Monoclinic Mo3VSe4Te4 from first principles

The starting structure is that of MoTe2 (P6_3/mmc), with 1/4 of the Mo replaced by V and 1/2 of the Te replaced by Se in one ordered arrangement.

How was it computed?
VASP relaxed the cell in r2SCAN+rVV10, with PBE PAW potentials (V_sv, Se, Mo_sv, Te), a 500 eV cutoff, Gaussian smearing of 0.1 eV. A copy was also relaxed with rev-vdW-DF2 (VASP).

Computing times, on virtual CPUs of a shared Intel Xeon server
Method | k-points | One run
r2SCAN+rVV10 (VASP) | 9×6×9 | 6.1 min on 16 CPUs
rev-vdW-DF2 (VASP) | 9×6×9 | 3.4 min on 16 CPUs
r2SCAN+rVV10 (VASP, second run) | 9×6×9 | 10 min on 8 CPUs
One run is the wall time to compute the 12-atom cell from scratch, at fixed geometry with those k-points, plus any analysis of its bands, orbitals and charges, which differs between methods.

The density of states is a broadened average over interpolated bands, and can be 20% or more from the value at the Fermi level itself. The k-mesh alone can make changes of about 3% in the density of states, so its trend here is hardly resolved.

Where are the atoms?
{"space_group": "Cm (No. 8)", "abc_angstrom": [27.632, 3.434, 5.959], "angles": [90, 101.52, 90], "sites": [["V", "2a", 0.1285, 0, 0.815], ["Se", "2a", 0.6868, 0, 0.017], ["Se", "2a", 0.5696, 0, 0.9085], ["Se", "2a", 0.1844, 0, 0.5293], ["Se", "2a", 0.9344, 0, 0.5893], ["Mo", "2a", 0.8752, 0, 0.2062], ["Mo", "2a", 0.3749, 0, 0.6939], ["Mo", "2a", 0.6283, 0, 0.2932], ["Te", "2a", 0.4425, 0, 0.0937], ["Te", "2a", 0.3081, 0, 0.9706], ["Te", "2a", 0.8056, 0, 0.4695], ["Te", "2a", 0.0616, 0, 0.4137]]}

What does the calculation predict?
Property | r2SCAN+rVV10 | rev-vdW-DF2
Formation energy (eV/atom) | −0.515 | −0.457
Volume per atom (Å³) | 23.09 | 22.66
Density of states within 0.4 eV of E_F (states/eV per atom) | 0.44 | 0.46

It has no band gap in r2SCAN+rVV10, and the states at the Fermi level are mainly Mo d and V d.